Computed properties of Ta3Mo3Al2C4 (P-3m1)

The starting structure is that of Ta3AlC2 (P6_3/mmc), with half of the Ta replaced by Mo in one ordered arrangement.

r2SCAN: meta-GGA DFT (our DFT code), gave the structure
HSE06: hybrid DFT (our DFT code), relaxed for itself
PBEsol: plane-wave DFT (our DFT code), relaxed for itself

Computing times, on virtual CPUs of a shared AMD EPYC server
Method | k-points | One run
r2SCAN (our DFT code) | 13×13×2 | 56 s on 1 CPU
r2SCAN (GPAW) | 13×13×2 | not given
PBEsol (our DFT code) | 13×13×2 | 28 s on 1 CPU
r2SCAN+SOC (our DFT code) | 13×13×2 | 61 s on 2 CPUs
HSE06 (our DFT code) | 12×12×2 | 37 s on 6 CPUs
HISS (our DFT code) | 12×12×2 | 40 s on 6 CPUs
One run is the wall time to compute the 12-atom cell from scratch, at fixed geometry with those k-points, plus any analysis of its bands, orbitals and charges, which differs between methods.

The formation energy's elemental references include diamond-cubic C. HSE06 tends to make a metal's bands too wide and its moments too large, so a GGA is often nearer to measurement. The density of states is a broadened average over interpolated bands, and can be 20% or more from the value at the Fermi level itself.

data_Ta3Mo3Al2C4
_symmetry_space_group_name_H-M 'P-3m1'
_symmetry_Int_Tables_number 164
_cell_length_a 3.074
_cell_length_b 3.074
_cell_length_c 18.782
_cell_angle_alpha 90
_cell_angle_beta 90
_cell_angle_gamma 120
loop_
_atom_site_label
_atom_site_fract_x
_atom_site_fract_y
_atom_site_fract_z
C1 0.6667 0.3333 0.43
C2 0.6667 0.3333 0.0691
Al1 0 0 0.2431
Mo1 0.3333 0.6667 0.1282
Mo2 0 0 0
Ta1 0.3333 0.6667 0.3625
Ta2 0 0 0.5

Property | Method and value
Formation energy (eV/atom) | r2SCAN gives −0.376, HSE06 gives −0.374, PBEsol gives −0.369
Volume per atom (Å³) | r2SCAN gives 12.81, HSE06 gives 12.66, PBEsol gives 12.63
Bulk modulus (GPa) | PBEsol gives 235
Density of states within 0.4 eV of E_F (states/eV per atom) | r2SCAN gives 0.45, HSE06 gives 0.35, PBEsol gives 0.46
Shear modulus (GPa) | PBEsol gives 142
Debye temperature from elasticity (K) | PBEsol gives 529

It has no band gap in r2SCAN, and the states at the Fermi level are mainly Mo d. It has none in HSE06 or HISS either.

At 0 K, PBEsol finds an imaginary vibration in a supercell of 600 atoms, which may only come from too few k-points.